Relaxed structures: RuNi2Ga

Hydrostatic pressure was applied to RuNi2Ga. The atoms and the lattice relaxed at each pressure.

RuNi2Ga (Fm-3m), at 4 GPa, spin-polarized, relaxed in PBE (Quantum ESPRESSO):
{"group": "Fm-3m", "cell": {"a": 5.817}, "sites": [["Ga", "4b", 0, 0, 0.5], ["Ni", "8c", 0.25, 0.25, 0.25], ["Ru", "4a", 0, 0, 0]]}

RuNi2Ga (Fm-3m), at 8 GPa, spin-polarized, relaxed in PBE (Quantum ESPRESSO):
{"group": "Fm-3m", "cell": {"a": 5.783}, "sites": [["Ga", "4b", 0, 0, 0.5], ["Ni", "8c", 0.25, 0.25, 0.25], ["Ru", "4a", 0, 0, 0]]}

RuNi2Ga (Fm-3m), at 12 GPa, spin-polarized, relaxed in PBE (Quantum ESPRESSO):
{"group": "Fm-3m", "cell": {"a": 5.751}, "sites": [["Ga", "4b", 0, 0, 0.5], ["Ni", "8c", 0.25, 0.25, 0.25], ["Ru", "4a", 0, 0, 0]]}
